Relaxed structures: MgNiP

In MgNiP, one Mg atom in 16 was replaced by Al or Ca. All runs used one cell of 48 atoms, in which the atoms and the lattice relaxed.

MgNiP (P4/nmm), relaxed in SG4 (VASP):
{"group": "P4/nmm", "origin": 2, "cell": {"a": 3.75, "c": 5.897}, "sites": [["Mg", "2c", 0.25, 0.25, 0.6666], ["Ni", "2a", 0.25, 0.75, 0], ["P", "2c", 0.25, 0.25, 0.2243]]}

MgNiP (P4/nmm), relaxed in HSE06 (our DFT code):
{"group": "P4/nmm", "origin": 2, "cell": {"a": 3.781, "c": 5.853}, "sites": [["Mg", "2c", 0.25, 0.25, 0.6712], ["Ni", "2a", 0.25, 0.75, 0], ["P", "2c", 0.25, 0.25, 0.2255]]}

Al substituting for Mg in MgNiP (P4/nmm), 1 in 16, relaxed in r2SCAN (our DFT code):
{"group": "I4mm", "cell": {"a": 10.703, "c": 11.651}, "sites": [["Al", "2a", 0, 0, 0.7182], ["Mg", "2a", 0, 0, 0.2122], ["Mg", "4b", 0, 0.5, 0.2109], ["Mg", "8c", 0.2477, 0.2477, 0.2105], ["Mg", "8d", 0, 0.2479, 0.0392], ["Mg", "8d", 0, 0.2526, 0.5392], ["Ni", "8c", 0.1223, 0.1223, 0.8674], ["Ni", "8c", 0.1239, 0.1239, 0.3798], ["Ni", "16e", 0.1248, 0.3735, 0.8747], ["P", "2a", 0, 0, 0.4988], ["P", "2a", 0, 0, 0.9893], ["P", "4b", 0, 0.5, 0.4878], ["P", "8c", 0.2484, 0.2484, 0.9879], ["P", "8d", 0, 0.2491, 0.2639], ["P", "8d", 0, 0.2512, 0.7587]]}

Al substituting for Mg in MgNiP (P4/nmm), 1 in 16, relaxed in PBEsol (our DFT code):
{"group": "I4mm", "cell": {"a": 10.659, "c": 11.664}, "sites": [["Al", "2a", 0, 0, 0.7165], ["Mg", "2a", 0, 0, 0.2107], ["Mg", "4b", 0, 0.5, 0.2095], ["Mg", "8c", 0.248, 0.248, 0.2091], ["Mg", "8d", 0, 0.2483, 0.0406], ["Mg", "8d", 0, 0.2523, 0.5406], ["Ni", "8c", 0.1228, 0.1228, 0.8687], ["Ni", "8c", 0.124, 0.124, 0.3795], ["Ni", "16e", 0.1248, 0.3738, 0.8746], ["P", "2a", 0, 0, 0.4967], ["P", "2a", 0, 0, 0.988], ["P", "4b", 0, 0.5, 0.4867], ["P", "8c", 0.2485, 0.2485, 0.9868], ["P", "8d", 0, 0.249, 0.2648], ["P", "8d", 0, 0.2508, 0.7599]]}

Al substituting for Mg in MgNiP (P4/nmm), 1 in 16, relaxed in SG4 (VASP):
{"group": "I4mm", "cell": {"a": 10.621, "c": 11.694}, "sites": [["Al", "2a", 0, 0, 0.7155], ["Mg", "2a", 0, 0, 0.21], ["Mg", "4b", 0, 0.5, 0.2088], ["Mg", "8c", 0.2481, 0.2481, 0.2084], ["Mg", "8d", 0, 0.2485, 0.0412], ["Mg", "8d", 0, 0.2522, 0.5412], ["Ni", "8c", 0.1229, 0.1229, 0.8691], ["Ni", "8c", 0.1241, 0.1241, 0.3794], ["Ni", "16e", 0.1248, 0.3738, 0.8745], ["P", "2a", 0, 0, 0.4968], ["P", "2a", 0, 0, 0.9883], ["P", "4b", 0, 0.5, 0.4868], ["P", "8c", 0.2485, 0.2485, 0.987], ["P", "8d", 0, 0.249, 0.2644], ["P", "8d", 0, 0.2505, 0.7597]]}

Al substituting for Mg in MgNiP (P4/nmm), 1 in 16, relaxed in r2SCAN+rVV10 (our DFT code):
{"group": "I4mm", "cell": {"a": 10.669, "c": 11.638}, "sites": [["Al", "2a", 0, 0, 0.7178], ["Mg", "2a", 0, 0, 0.212], ["Mg", "4b", 0, 0.5, 0.2107], ["Mg", "8c", 0.2478, 0.2478, 0.2103], ["Mg", "8d", 0, 0.248, 0.0394], ["Mg", "8d", 0, 0.2526, 0.5393], ["Ni", "8c", 0.1224, 0.1224, 0.8677], ["Ni", "8c", 0.1239, 0.1239, 0.3798], ["Ni", "16e", 0.1248, 0.3736, 0.8747], ["P", "2a", 0, 0, 0.4988], ["P", "2a", 0, 0, 0.9895], ["P", "4b", 0, 0.5, 0.4879], ["P", "8c", 0.2484, 0.2484, 0.9881], ["P", "8d", 0, 0.2491, 0.2636], ["P", "8d", 0, 0.2512, 0.7586]]}

Al substituting for Mg in MgNiP (P4/nmm), 1 in 16, relaxed in HSE06 (our DFT code):
{"group": "I4mm", "cell": {"a": 10.713, "c": 11.602}, "sites": [["Al", "2a", 0, 0, 0.719], ["Mg", "2a", 0, 0, 0.2125], ["Mg", "4b", 0, 0.5, 0.2113], ["Mg", "8c", 0.2478, 0.2478, 0.2108], ["Mg", "8d", 0, 0.2481, 0.0388], ["Mg", "8d", 0, 0.2527, 0.5387], ["Ni", "8c", 0.1224, 0.1224, 0.8676], ["Ni", "8c", 0.1239, 0.1239, 0.38], ["Ni", "16e", 0.1249, 0.3736, 0.8746], ["P", "2a", 0, 0, 0.5], ["P", "2a", 0, 0, 0.9892], ["P", "4b", 0, 0.5, 0.4877], ["P", "8c", 0.2483, 0.2483, 0.9875], ["P", "8d", 0, 0.2492, 0.2639], ["P", "8d", 0, 0.251, 0.7588]]}

Ca substituting for Mg in MgNiP (P4/nmm), 1 in 16, relaxed in r2SCAN (our DFT code):
{"group": "I4mm", "cell": {"a": 10.713, "c": 11.847}, "sites": [["Ca", "2a", 0, 0, 0.7042], ["Mg", "2a", 0, 0, 0.2093], ["Mg", "4b", 0, 0.5, 0.2102], ["Mg", "8c", 0.2474, 0.2474, 0.7104], ["Mg", "8d", 0, 0.2499, 0.5386], ["Mg", "8d", 0, 0.2517, 0.0402], ["Ni", "8c", 0.1269, 0.1269, 0.3693], ["Ni", "8c", 0.1274, 0.1274, 0.882], ["Ni", "16e", 0.1232, 0.3745, 0.3754], ["P", "2a", 0, 0, 0.474], ["P", "2a", 0, 0, 0.9875], ["P", "4b", 0, 0.5, 0.4883], ["P", "8c", 0.2484, 0.2484, 0.4889], ["P", "8d", 0, 0.2508, 0.2603], ["P", "8d", 0, 0.252, 0.7664]]}

Ca substituting for Mg in MgNiP (P4/nmm), 1 in 16, relaxed in PBEsol (our DFT code):
{"group": "I4mm", "cell": {"a": 10.663, "c": 11.859}, "sites": [["Ca", "2a", 0, 0, 0.7031], ["Mg", "2a", 0, 0, 0.2079], ["Mg", "4b", 0, 0.5, 0.2089], ["Mg", "8c", 0.2476, 0.2476, 0.709], ["Mg", "8d", 0, 0.2497, 0.5401], ["Mg", "8d", 0, 0.2515, 0.0416], ["Ni", "8c", 0.1267, 0.1267, 0.3697], ["Ni", "8c", 0.1271, 0.1271, 0.8812], ["Ni", "16e", 0.1234, 0.3745, 0.3754], ["P", "2a", 0, 0, 0.4742], ["P", "2a", 0, 0, 0.9865], ["P", "4b", 0, 0.5, 0.4873], ["P", "8c", 0.2485, 0.2485, 0.4876], ["P", "8d", 0, 0.2509, 0.2614], ["P", "8d", 0, 0.2512, 0.7676]]}

Ca substituting for Mg in MgNiP (P4/nmm), 1 in 16, relaxed in SG4 (VASP):
{"group": "I4mm", "cell": {"a": 10.633, "c": 11.883}, "sites": [["Ca", "2a", 0, 0, 0.7025], ["Mg", "2a", 0, 0, 0.2074], ["Mg", "4b", 0, 0.5, 0.2084], ["Mg", "8c", 0.2477, 0.2477, 0.7084], ["Mg", "8d", 0, 0.25, 0.5406], ["Mg", "8d", 0, 0.2514, 0.0421], ["Ni", "8c", 0.1267, 0.1267, 0.3698], ["Ni", "8c", 0.127, 0.127, 0.881], ["Ni", "16e", 0.1235, 0.3745, 0.3755], ["P", "2a", 0, 0, 0.4743], ["P", "2a", 0, 0, 0.9866], ["P", "4b", 0, 0.5, 0.4875], ["P", "8c", 0.2485, 0.2485, 0.4878], ["P", "8d", 0, 0.251, 0.2614], ["P", "8d", 0, 0.2514, 0.7674]]}

Ca substituting for Mg in MgNiP (P4/nmm), 1 in 16, relaxed in r2SCAN+rVV10 (our DFT code):
{"group": "I4mm", "cell": {"a": 10.68, "c": 11.83}, "sites": [["Ca", "2a", 0, 0, 0.7041], ["Mg", "2a", 0, 0, 0.2091], ["Mg", "4b", 0, 0.5, 0.21], ["Mg", "8c", 0.2474, 0.2474, 0.7102], ["Mg", "8d", 0, 0.2498, 0.5389], ["Mg", "8d", 0, 0.2517, 0.0403], ["Ni", "8c", 0.1269, 0.1269, 0.3693], ["Ni", "8c", 0.1274, 0.1274, 0.8818], ["Ni", "16e", 0.1232, 0.3745, 0.3755], ["P", "2a", 0, 0, 0.4744], ["P", "2a", 0, 0, 0.9877], ["P", "4b", 0, 0.5, 0.4886], ["P", "8c", 0.2484, 0.2484, 0.4891], ["P", "8d", 0, 0.2508, 0.2601], ["P", "8d", 0, 0.252, 0.7662]]}

Ca substituting for Mg in MgNiP (P4/nmm), 1 in 16, relaxed in HSE06 (our DFT code):
{"group": "I4mm", "cell": {"a": 10.729, "c": 11.796}, "sites": [["Ca", "2a", 0, 0, 0.7043], ["Mg", "2a", 0, 0, 0.2096], ["Mg", "4b", 0, 0.5, 0.2107], ["Mg", "8c", 0.2475, 0.2475, 0.7109], ["Mg", "8d", 0, 0.25, 0.5382], ["Mg", "8d", 0, 0.2512, 0.0397], ["Ni", "8c", 0.127, 0.127, 0.3694], ["Ni", "8c", 0.1277, 0.1277, 0.8819], ["Ni", "16e", 0.1228, 0.3748, 0.3753], ["P", "2a", 0, 0, 0.4729], ["P", "2a", 0, 0, 0.9868], ["P", "4b", 0, 0.5, 0.488], ["P", "8c", 0.2482, 0.2482, 0.489], ["P", "8d", 0, 0.2504, 0.2606], ["P", "8d", 0, 0.2515, 0.7669]]}
